Relaxed structures: Rh5Sn

Films of Rh5Sn with (010) faces were cut to different thicknesses. Each has the bulk's composition, and bare surfaces. The in-plane lattice was held at the bulk's, and all atoms relaxed.

The (010) surface of Rh5Sn (Cmmm), 5.8 Å film, relaxed in r2SCAN:
6
Lattice="3.8923 0 0 0 3.8726 0 0 0 17" pbc="T T F"
Rh 0 0 6.628
Rh 1.946 1.936 6.63
Sn 1.946 0 8.5
Rh 0 1.936 8.5
Rh 0 0 10.372
Rh 1.946 1.936 10.37

The (010) surface of Rh5Sn (Cmmm), 5.8 Å film, relaxed in PBEsol:
6
Lattice="3.864 0 0 0 3.8542 0 0 0 17" pbc="T T F"
Rh 0 0 6.623
Rh 1.932 1.927 6.624
Sn 1.932 0 8.5
Rh 0 1.927 8.5
Rh 0 0 10.377
Rh 1.932 1.927 10.376

The (010) surface of Rh5Sn (Cmmm), 11.6 Å film, relaxed in r2SCAN:
12
Lattice="3.8923 0 0 0 3.8726 0 0 0 22.8063" pbc="T T F"
Rh 0 0 6.623
Rh 1.946 1.936 6.616
Sn 1.946 0 8.5
Rh 0 1.936 8.501
Rh 0 0 10.488
Rh 1.946 1.936 10.459
Rh 1.946 0 12.348
Rh 0 1.936 12.318
Rh 0 0 14.305
Sn 1.946 1.936 14.307
Rh 1.946 0 16.19
Rh 0 1.936 16.183

The (010) surface of Rh5Sn (Cmmm), 11.6 Å film, relaxed in PBEsol:
12
Lattice="3.864 0 0 0 3.8542 0 0 0 22.8063" pbc="T T F"
Rh 0 0 6.627
Rh 1.932 1.927 6.618
Sn 1.932 0 8.503
Rh 0 1.927 8.512
Rh 0 0 10.493
Rh 1.932 1.927 10.47
Rh 1.932 0 12.336
Rh 0 1.927 12.313
Rh 0 0 14.294
Sn 1.932 1.927 14.304
Rh 1.932 0 16.188
Rh 0 1.927 16.18

The (010) surface of Rh5Sn (Cmmm), 17.4 Å film, relaxed in r2SCAN:
18
Lattice="3.8923 0 0 0 3.8726 0 0 0 28.6125" pbc="T T F"
Rh 0 0 6.618
Rh 1.946 1.936 6.612
Sn 1.946 0 8.494
Rh 0 1.936 8.499
Rh 0 0 10.48
Rh 1.946 1.936 10.452
Rh 1.946 0 12.338
Rh 0 1.936 12.307
Rh 0 0 14.306
Sn 1.946 1.936 14.306
Rh 1.946 0 16.275
Rh 0 1.936 16.306
Rh 0 0 18.133
Rh 1.946 1.936 18.16
Sn 1.946 0 20.119
Rh 0 1.936 20.114
Rh 0 0 21.994
Rh 1.946 1.936 22

The (010) surface of Rh5Sn (Cmmm), 17.4 Å film, relaxed in PBEsol:
18
Lattice="3.864 0 0 0 3.8542 0 0 0 28.6125" pbc="T T F"
Rh 0 0 6.628
Rh 1.932 1.927 6.622
Sn 1.932 0 8.505
Rh 0 1.927 8.517
Rh 0 0 10.494
Rh 1.932 1.927 10.471
Rh 1.932 0 12.333
Rh 0 1.927 12.311
Rh 0 0 14.306
Sn 1.932 1.927 14.306
Rh 1.932 0 16.28
Rh 0 1.927 16.302
Rh 0 0 18.119
Rh 1.932 1.927 18.142
Sn 1.932 0 20.108
Rh 0 1.927 20.095
Rh 0 0 21.985
Rh 1.932 1.927 21.991
